Computed properties of SnHg2Se2Te (Immm)

SnHg2Se2Te was modelled from SnGe2Se2Te (Immm; itself made from GeSe by substitution) by replacing Ge by Hg.

The geometry is from PBEsol (GPAW, 550 eV cutoff) under symmetry constraints. Values from the machine-learned potential MACE-MPA-0 follow a separate relaxation.

Computing times, on virtual CPUs of a shared server
Method | k-points | One run
PBEsol (GPAW) | 9×9×9 | 2.8 min on 8 CPUs
TPSS (VASP) | 9×9×9 | not given
MACE-MPA-0 | n/a | under 1 s on 1 CPU
One run is the wall time to compute the 6-atom cell from scratch, at fixed geometry with those k-points, plus any analysis of its bands, orbitals and charges, which differs between methods.

A machine-learned potential finds that this structure, once disturbed, distorts and gains at least 58 meV per atom. The density of states is a broadened average over interpolated bands, and can be 20% or more from the value at the Fermi level itself.

Method | Formation energy (eV/atom) | Volume per atom (Å³) | Bulk modulus (GPa) | Density of states at E_F (states/eV per atom)
PBEsol | −0.220 | 25.25 | n/a | 0.26
MACE-MPA-0 | −0.184 | 26.99 | 48 | n/a

It has no band gap in PBEsol.

At 0 K, MACE-MPA-0 finds a vibration that is very soft or unstable.

The crystal is orthorhombic (Immm). Its primitive cell in extended XYZ format, in Å:
6
Lattice="-4.128 0 0 0 5.9874 0 2.064 -2.9937 -6.1288" pbc="T T T"
Hg 0 0 -3.999
Hg -2.064 2.994 -2.13
Se 0 2.994 -4.098
Se -2.064 0 -2.031
Sn 0 0 0
Te 0 2.994 0